Relaxed structures: LuGaSn

Hydrostatic pressure was applied to LuGaSn. The atoms and the lattice relaxed at each pressure.

LuGaSn (Imma), unstable to distortion according to a learned potential, relaxed in PBE (GPAW):
{"group": "Imma", "cell": {"a": 5.267, "b": 6.693, "c": 7.934}, "sites": [["Ga", "4c", 0.25, 0.25, 0.25], ["Lu", "4e", 0, 0.25, 0.8929], ["Sn", "4b", 0, 0, 0.5]]}

LuGaSn (Imma), at 1.5 GPa, relaxed in PBE (GPAW):
{"group": "Imma", "cell": {"a": 5.254, "b": 6.585, "c": 7.876}, "sites": [["Ga", "4c", 0.25, 0.25, 0.25], ["Lu", "4e", 0, 0.25, 0.8914], ["Sn", "4b", 0, 0, 0.5]]}

LuGaSn (Imma), at 3 GPa, relaxed in PBE (GPAW):
{"group": "Imma", "cell": {"a": 5.333, "b": 6.284, "c": 7.896}, "sites": [["Ga", "4c", 0.25, 0.25, 0.25], ["Lu", "4e", 0, 0.25, 0.8896], ["Sn", "4b", 0, 0, 0.5]]}

LuGaSn (Imma), at 4.5 GPa, relaxed in PBE (GPAW):
{"group": "Imma", "cell": {"a": 5.322, "b": 6.206, "c": 7.85}, "sites": [["Ga", "4c", 0.25, 0.25, 0.25], ["Lu", "4e", 0, 0.25, 0.8885], ["Sn", "4b", 0, 0, 0.5]]}
